Crystal record: BaAg3Ga (I4mm)

This crystal was modelled from BaZn3Ga (I4mm) by replacing Zn by Ag.

Structure relaxed by r2SCAN in our DFT code. Relaxed separately: the hybrid HSE06 (our DFT code), PBEsol (our DFT code) and the machine-learned potential PET-OMAD-S.

Computing times, on virtual CPUs of a shared AMD EPYC server
Method | k-points | One run
r2SCAN (our DFT code) | 9×9×9 | 67 s on 1 CPU
PBEsol (our DFT code) | 9×9×9 | 53 s on 1 CPU
OFR2 (VASP) | 9×9×9 | not given
r2SCAN+D3(BJ) (our DFT code) | 9×9×9 | 54 s on 1 CPU
HSE06 (our DFT code) | 7×7×7 | 79 s on 6 CPUs
PET-OMAD-S | n/a | under 1 s on 1 CPU
One run is the wall time to compute the 5-atom cell from scratch, at fixed geometry with those k-points, plus any analysis of its bands, orbitals and charges, which differs between methods.

HSE06 tends to make a metal's bands too wide and its moments too large, so a GGA is often nearer to measurement. The density of states is a broadened average over interpolated bands, and can be 20% or more from the value at the Fermi level itself.

The crystal is tetragonal (I4mm). Its primitive cell in fractional coordinates:
a, b, c = 4.885, 4.885, 6.119 Å; α, β, γ = 113.53°, 113.53°, 90°
Ag 0.6182 0.6182 0.2365
Ag 0.7609 0.2609 0.5218
Ag 0.2609 0.7609 0.5218
Ga 0.3585 0.3585 0.717
Ba 0.003 0.003 0.0059

Property | Method and value
Formation energy (eV/atom) | r2SCAN gives −0.244, HSE06 gives −0.230, PBEsol gives −0.222, PET-OMAD-S gives −0.214
Volume per atom (Å³) | r2SCAN gives 24.10, HSE06 gives 24.80, PBEsol gives 23.15, PET-OMAD-S gives 23.12
Bulk modulus (GPa) | PBEsol gives 60, PET-OMAD-S gives 56
Density of states within 0.4 eV of E_F (states/eV per atom) | r2SCAN gives 0.45, HSE06 gives 0.38, PBEsol gives 0.48

It has no band gap in r2SCAN. It has none in HSE06 either.

At 0 K, r2SCAN finds no imaginary vibration at the zone centre, though PET-OMAD-S finds a vibration that is very soft or unstable.